Relaxed structures: Ir3InAl2

One point defect at a time was put into Ir3InAl2: Ir-on-Al antisite; Ir vacancy (8-fold site); N interstitial. The perfect cell has 24 atoms. Its lattice was held, and the atoms relaxed.

Ir3InAl2 (P4/mmm), relaxed in r2SCAN:
{"group": "P4/mmm", "cell": {"a": 2.988, "c": 9.781}, "sites": [["Al", "2h", 0.5, 0.5, 0.157], ["In", "1d", 0.5, 0.5, 0.5], ["Ir", "1a", 0, 0, 0], ["Ir", "2g", 0, 0, 0.3042]]}

Ir3InAl2 (P4/mmm), relaxed in PBEsol:
{"group": "P4/mmm", "cell": {"a": 2.979, "c": 9.766}, "sites": [["Al", "2h", 0.5, 0.5, 0.1572], ["In", "1d", 0.5, 0.5, 0.5], ["Ir", "1a", 0, 0, 0], ["Ir", "2g", 0, 0, 0.305]]}

Ir3InAl2 (P4/mmm), relaxed in r2SCAN+SOC:
{"group": "P4/mmm", "cell": {"a": 2.984, "c": 9.811}, "sites": [["Al", "2h", 0.5, 0.5, 0.1567], ["In", "1d", 0.5, 0.5, 0.5], ["Ir", "1a", 0, 0, 0], ["Ir", "2g", 0, 0, 0.3042]]}

A neutral Ir-on-Al antisite in Ir3InAl2 (P4/mmm), 24-atom cell, relaxed in r2SCAN:
{"group": "I4mm", "cell": {"a": 5.976, "c": 19.563}, "sites": [["Al", "2a", 0, 0, 0.172], ["Al", "2a", 0, 0, 0.6684], ["Al", "2a", 0, 0, 0.8278], ["Al", "4b", 0, 0.5, 0.1707], ["Al", "4b", 0, 0.5, 0.3284], ["In", "2a", 0, 0, 0.0019], ["In", "2a", 0, 0, 0.4999], ["In", "4b", 0, 0.5, 0.001], ["Ir", "2a", 0, 0, 0.3287], ["Ir", "8c", 0.2455, 0.2455, 0.9036], ["Ir", "8c", 0.2468, 0.2468, 0.7491], ["Ir", "8c", 0.2494, 0.2494, 0.0976]]}

A neutral Ir-on-Al antisite in Ir3InAl2 (P4/mmm), 24-atom cell, relaxed in PBEsol:
{"group": "I4mm", "cell": {"a": 5.959, "c": 19.533}, "sites": [["Al", "2a", 0, 0, 0.172], ["Al", "2a", 0, 0, 0.6683], ["Al", "2a", 0, 0, 0.8279], ["Al", "4b", 0, 0.5, 0.1706], ["Al", "4b", 0, 0.5, 0.3285], ["In", "2a", 0, 0, 0.0019], ["In", "2a", 0, 0, 0.4998], ["In", "4b", 0, 0.5, 0.001], ["Ir", "2a", 0, 0, 0.3288], ["Ir", "8c", 0.2457, 0.2457, 0.9039], ["Ir", "8c", 0.2469, 0.2469, 0.7491], ["Ir", "8c", 0.2493, 0.2493, 0.0973]]}

A neutral Ir-on-Al antisite in Ir3InAl2 (P4/mmm), 24-atom cell, relaxed in r2SCAN+SOC:
{"group": "I4mm", "cell": {"a": 5.967, "c": 19.623}, "sites": [["Al", "2a", 0, 0, 0.1719], ["Al", "2a", 0, 0, 0.6687], ["Al", "2a", 0, 0, 0.8275], ["Al", "4b", 0, 0.5, 0.1708], ["Al", "4b", 0, 0.5, 0.3283], ["In", "2a", 0, 0, 0.0021], ["In", "2a", 0, 0, 0.4999], ["In", "4b", 0, 0.5, 0.001], ["Ir", "2a", 0, 0, 0.3289], ["Ir", "8c", 0.2451, 0.2451, 0.9037], ["Ir", "8c", 0.247, 0.247, 0.749], ["Ir", "8c", 0.2495, 0.2495, 0.0976]]}

A neutral Ir vacancy (8-fold site) in Ir3InAl2 (P4/mmm), 24-atom cell, relaxed in r2SCAN:
{"group": "I4/mmm", "cell": {"a": 5.976, "c": 19.563}, "sites": [["Al", "16m", 0.2476, 0.2476, 0.0774], ["In", "8f", 0.25, 0.25, 0.25], ["Ir", "2b", 0, 0, 0.5], ["Ir", "4c", 0, 0.5, 0], ["Ir", "4e", 0, 0, 0.1508], ["Ir", "4e", 0, 0, 0.348], ["Ir", "8g", 0, 0.5, 0.1508]]}

A neutral Ir vacancy (8-fold site) in Ir3InAl2 (P4/mmm), 24-atom cell, relaxed in PBEsol:
{"group": "I4/mmm", "cell": {"a": 5.959, "c": 19.533}, "sites": [["Al", "16m", 0.2467, 0.2467, 0.0773], ["In", "8f", 0.25, 0.25, 0.25], ["Ir", "2b", 0, 0, 0.5], ["Ir", "4c", 0, 0.5, 0], ["Ir", "4e", 0, 0, 0.1519], ["Ir", "4e", 0, 0, 0.348], ["Ir", "8g", 0, 0.5, 0.1511]]}

A neutral Ir vacancy (8-fold site) in Ir3InAl2 (P4/mmm), 24-atom cell, relaxed in r2SCAN+SOC:
{"group": "I4/mmm", "cell": {"a": 5.967, "c": 19.623}, "sites": [["Al", "16m", 0.2473, 0.2473, 0.0772], ["In", "8f", 0.25, 0.25, 0.25], ["Ir", "2b", 0, 0, 0.5], ["Ir", "4c", 0, 0.5, 0], ["Ir", "4e", 0, 0, 0.1511], ["Ir", "4e", 0, 0, 0.3482], ["Ir", "8g", 0, 0.5, 0.1507]]}

A neutral N interstitial in Ir3InAl2 (P4/mmm), 24-atom cell, relaxed in r2SCAN:
{"group": "I4/mmm", "cell": {"a": 5.976, "c": 19.563}, "sites": [["Al", "16m", 0.249, 0.249, 0.3272], ["In", "8h", 0.2386, 0.2386, 0.5], ["Ir", "4d", 0, 0.5, 0.25], ["Ir", "4e", 0, 0, 0.1063], ["Ir", "4e", 0, 0, 0.2505], ["Ir", "4e", 0, 0, 0.3994], ["Ir", "8g", 0, 0.5, 0.0986], ["N", "2a", 0, 0, 0]]}

A neutral N interstitial in Ir3InAl2 (P4/mmm), 24-atom cell, relaxed in PBEsol:
{"group": "I4/mmm", "cell": {"a": 5.959, "c": 19.533}, "sites": [["Al", "16m", 0.2491, 0.2491, 0.3273], ["In", "8h", 0.2382, 0.2382, 0.5], ["Ir", "4d", 0, 0.5, 0.25], ["Ir", "4e", 0, 0, 0.1057], ["Ir", "4e", 0, 0, 0.2503], ["Ir", "4e", 0, 0, 0.3994], ["Ir", "8g", 0, 0.5, 0.098], ["N", "2a", 0, 0, 0]]}

A neutral N interstitial in Ir3InAl2 (P4/mmm), 24-atom cell, relaxed in r2SCAN+SOC:
{"group": "I4/mmm", "cell": {"a": 5.967, "c": 19.623}, "sites": [["Al", "16m", 0.2489, 0.2489, 0.327], ["In", "8h", 0.2384, 0.2384, 0.5], ["Ir", "4d", 0, 0.5, 0.25], ["Ir", "4e", 0, 0, 0.1063], ["Ir", "4e", 0, 0, 0.2503], ["Ir", "4e", 0, 0, 0.3993], ["Ir", "8g", 0, 0.5, 0.0987], ["N", "2a", 0, 0, 0]]}
